Relaxed structures: Rb2PdHg2Cl8

In Rb2PdHg2Cl8, one Cl atom in 16 (1-fold site) was replaced by F, S or Se. All runs used one cell of 26 atoms, in which the atoms and the lattice relaxed.

F substituting for Cl (1-fold site) in Rb2PdHg2Cl8 (C2/m), 1 in 16, relaxed in HSE06:
26
Lattice="-0.0304 -7.0845 0.0736 2.6229 3.4537 9.6065 -11.6368 -0.0488 -0.1267" pbc="T T T"
Pd -11.623 -0.1 -0.08
Cl -4.693 -5.244 1.11
Cl -10.534 -1.707 1.171
Cl -10.649 -5.549 1.278
Cl -4.787 -1.986 1.251
Rb -7.564 0.021 1.469
Rb -1.758 -3.545 1.563
Cl -7.754 -3.661 2.923
Cl -1.918 -0.275 3.152
Hg -5.564 -3.66 3.677
Hg 0.247 -0.107 3.923
Cl -3.456 -3.761 4.628
Cl -9.274 -0.012 4.695
Cl -5.64 -0.13 4.858
Cl 0.244 -3.472 4.981
Hg -3.554 0.284 5.737
Hg -9.285 -3.616 5.809
F -1.691 0.697 6.359
Cl -7.095 -3.628 6.56
Rb -1.439 -3.948 7.976
Rb -7.227 -0.251 8.035
Cl -4.101 -1.735 8.155
Cl -4.328 1.501 8.386
Cl 1.641 1.762 8.364
Cl 1.52 -2.069 8.471
Pd -3.159 -0.142 9.522

F substituting for Cl (1-fold site) in Rb2PdHg2Cl8 (C2/m), 1 in 16, relaxed in PBEsol:
26
Lattice="-0.0248 -6.8108 0.0244 2.582 3.3809 9.2262 -11.3723 -0.04 -0.1481" pbc="T T T"
Pd -11.353 -0.086 -0.097
Cl -4.587 -5.093 1.066
Cl -10.281 -1.683 1.145
Cl -10.379 -5.29 1.22
Cl -4.672 -1.874 1.241
Rb -1.722 -3.426 1.537
Rb -7.419 -0.012 1.5
Cl -7.638 -3.528 2.742
Cl -1.957 -0.199 2.924
Hg -5.455 -3.563 3.565
Hg 0.159 -0.063 3.863
Cl -3.328 -3.591 4.512
Cl -5.57 0.012 4.548
Cl 0.2 -3.262 4.644
Cl -9.086 0.016 4.607
Hg -3.427 0.279 5.426
Hg -9.056 -3.407 5.466
F -1.483 0.586 6
Cl -6.861 -3.424 6.263
Rb -1.343 -3.728 7.566
Rb -7.016 -0.159 7.636
Cl -3.945 -1.613 7.674
Cl -4.181 1.578 7.958
Cl 1.624 1.721 7.975
Cl 1.499 -1.875 8.054
Pd -3.053 -0.062 9.097

F substituting for Cl (1-fold site) in Rb2PdHg2Cl8 (C2/m), 1 in 16, relaxed in r2SCAN:
26
Lattice="-0.0109 -6.8616 0.048 2.5641 3.3691 9.2495 -11.4957 -0.0161 -0.1007" pbc="T T T"
Pd 0.004 -0.043 0.044
Cl -4.609 -5.11 1.131
Cl -10.448 -5.286 1.25
Cl -4.667 -1.853 1.239
Cl -10.389 -1.659 1.198
Rb -7.481 0.022 1.516
Rb -1.715 -3.455 1.587
Cl -7.685 -3.449 2.791
Cl -1.958 -0.128 2.923
Hg -5.499 -3.467 3.63
Hg 0.156 0.01 3.889
Cl -3.372 -3.586 4.592
Cl -5.623 -0.132 4.581
Cl 0.195 -3.4 4.653
Cl -9.19 0.043 4.666
Hg -9.18 -3.519 5.542
Hg -3.489 0.208 5.469
F -1.558 0.547 6.049
Cl -6.984 -3.544 6.364
Rb -1.416 -3.751 7.613
Rb -7.164 -0.162 7.681
Cl -4.086 -1.686 7.798
Cl -4.277 1.547 7.999
Cl 1.533 1.68 8.029
Cl 1.458 -1.927 8.071
Pd -3.119 -0.093 9.161

S substituting for Cl (1-fold site) in Rb2PdHg2Cl8 (C2/m), 1 in 16, spin-polarized, relaxed in HSE06:
26
Lattice="0 -7.0569 0 2.5048 3.5285 9.5725 -11.8499 0 0.0549" pbc="T T T"
Pd -11.835 0 0.058
Cl -4.738 -5.152 1.071
Cl -4.738 -1.904 1.071
Cl -10.79 -5.435 1.33
Cl -10.79 -1.622 1.33
Rb -1.775 -3.528 1.516
Rb -7.672 0 1.686
Cl -7.755 -3.528 2.866
Cl -1.893 0 3.158
Hg -5.621 -3.528 3.739
Hg 0.339 0 3.743
Cl -3.511 -3.528 4.653
Cl -9.401 0 4.749
Cl -5.691 0 4.673
Cl 0.173 -3.528 4.859
Hg -9.575 -3.528 5.88
Hg -3.696 0 5.903
Cl -7.364 -3.528 6.559
S -1.878 0 7.32
Rb -1.699 -3.528 7.885
Rb -7.6 0 8.02
Cl 1.47 -1.912 8.304
Cl 1.47 1.912 8.304
Cl -4.727 -1.643 8.525
Cl -4.727 1.643 8.525
Pd -3.389 0 9.456

S substituting for Cl (1-fold site) in Rb2PdHg2Cl8 (C2/m), 1 in 16, spin-polarized, relaxed in PBEsol:
26
Lattice="0 -6.8112 0 2.5178 3.4056 9.2233 -11.5146 0 -0.0518" pbc="T T T"
Cl -4.585 -5.02 1.073
Cl -4.585 -1.791 1.073
Cl -10.449 -5.208 1.199
Cl -10.449 -1.603 1.199
Rb -1.714 -3.406 1.507
Rb -7.459 0 1.617
Cl -7.592 -3.406 2.662
Cl -1.905 0 2.952
Hg -5.47 -3.406 3.601
Hg 0.303 0 3.645
Cl -5.538 0 4.429
Cl -3.353 -3.406 4.523
Cl 0.183 -3.406 4.57
Cl -9.117 0 4.583
Hg -9.233 -3.406 5.512
Hg -3.485 0 5.583
Cl -7.022 -3.406 6.24
S -1.669 0 7.003
Rb -1.571 -3.406 7.53
Rb -7.281 0 7.561
Cl 1.477 -1.809 7.949
Cl 1.477 1.809 7.949
Cl -4.499 -1.635 8.119
Cl -4.499 1.635 8.119
Pd -3.179 0 9.071
Pd -8.98 -3.406 9.158

S substituting for Cl (1-fold site) in Rb2PdHg2Cl8 (C2/m), 1 in 16, spin-polarized, relaxed in r2SCAN:
26
Lattice="0 -6.8888 0 2.5378 3.4444 9.2603 -11.6423 0 -0.042" pbc="T T T"
Cl -4.618 -5.073 1.067
Cl -4.618 -1.816 1.067
Cl -10.54 -5.267 1.214
Cl -10.54 -1.622 1.214
Rb -1.712 -3.444 1.528
Rb -7.539 0 1.636
Cl -7.665 -3.444 2.674
Cl -1.914 0 2.926
Hg -5.536 -3.444 3.626
Hg 0.278 0 3.698
Cl -5.62 0 4.455
Cl -3.414 -3.444 4.566
Cl 0.186 -3.444 4.585
Cl -9.253 0 4.634
Hg -9.344 -3.444 5.535
Hg -3.544 0 5.596
Cl -7.131 -3.444 6.289
S -1.686 0 6.974
Rb -1.59 -3.444 7.558
Rb -7.381 0 7.62
Cl 1.473 -1.829 7.998
Cl 1.473 1.829 7.998
Cl -4.554 -1.649 8.151
Cl -4.554 1.649 8.151
Pd -3.216 0 9.102
Pd -9.082 -3.444 9.214

Se substituting for Cl (1-fold site) in Rb2PdHg2Cl8 (C2/m), 1 in 16, spin-polarized, relaxed in HSE06:
26
Lattice="0 -7.1006 0 2.5364 3.5503 9.6066 -11.8107 0 0.0063" pbc="T T T"
Pd -11.785 0 0.015
Cl -4.718 -5.175 1.072
Cl -4.718 -1.926 1.072
Cl -10.741 -5.476 1.286
Cl -10.741 -1.625 1.286
Rb -1.751 -3.55 1.532
Rb -7.638 0 1.654
Cl -7.754 -3.55 2.862
Cl -1.899 0 3.104
Hg -5.62 -3.55 3.734
Hg 0.321 0 3.743
Cl -3.509 -3.55 4.648
Cl -9.393 0 4.723
Cl -5.729 0 4.69
Cl 0.187 -3.55 4.893
Hg -3.676 0 5.838
Hg -9.519 -3.55 5.857
Cl -7.31 -3.55 6.543
Se -1.702 0 7.24
Rb -1.659 -3.55 7.936
Rb -7.523 0 8.011
Cl 1.511 -1.931 8.347
Cl 1.511 1.931 8.347
Cl -4.643 -1.642 8.525
Cl -4.643 1.642 8.525
Pd -3.332 0 9.489

Se substituting for Cl (1-fold site) in Rb2PdHg2Cl8 (C2/m), 1 in 16, spin-polarized, relaxed in PBEsol:
26
Lattice="0 -6.8588 0 2.5763 3.4294 9.1846 -11.4767 0 -0.1325" pbc="T T T"
Pd -11.453 0 -0.109
Cl -4.539 -5.044 1.017
Cl -4.539 -1.815 1.017
Cl -10.401 -5.257 1.153
Cl -10.401 -1.602 1.153
Rb -1.67 -3.429 1.518
Rb -7.448 0 1.549
Cl -7.567 -3.429 2.581
Cl -1.908 0 2.837
Hg -5.45 -3.429 3.535
Hg 0.224 0 3.756
Cl -5.598 0 4.383
Cl -3.338 -3.429 4.47
Cl 0.217 -3.429 4.559
Cl -9.13 0 4.554
Hg -9.162 -3.429 5.426
Hg -3.479 0 5.424
Cl -6.951 -3.429 6.161
Se -1.458 0 6.764
Rb -1.488 -3.429 7.48
Rb -7.186 0 7.516
Cl 1.542 -1.83 7.944
Cl 1.542 1.83 7.944
Cl -4.369 -1.634 8.005
Cl -4.369 1.634 8.005
Pd -3.065 0 8.973

Se substituting for Cl (1-fold site) in Rb2PdHg2Cl8 (C2/m), 1 in 16, spin-polarized, relaxed in r2SCAN:
26
Lattice="0 -6.929 0 2.5673 3.4645 9.2664 -11.6245 0 -0.081" pbc="T T T"
Pd -11.593 0 -0.067
Cl -4.606 -5.093 1.057
Cl -4.606 -1.835 1.057
Cl -10.513 -5.304 1.191
Cl -10.513 -1.625 1.191
Rb -1.69 -3.464 1.545
Rb -7.533 0 1.603
Cl -7.66 -3.464 2.654
Cl -1.917 0 2.861
Hg -5.531 -3.464 3.606
Hg 0.243 0 3.73
Cl -5.669 0 4.447
Cl -3.412 -3.464 4.552
Cl 0.201 -3.464 4.599
Cl -9.266 0 4.62
Hg -9.31 -3.464 5.508
Hg -3.546 0 5.512
Cl -7.1 -3.464 6.273
Se -1.526 0 6.859
Rb -1.551 -3.464 7.576
Rb -7.334 0 7.609
Cl 1.509 -1.847 8.024
Cl 1.509 1.847 8.024
Cl -4.486 -1.648 8.121
Cl -4.486 1.648 8.121
Pd -3.169 0 9.097
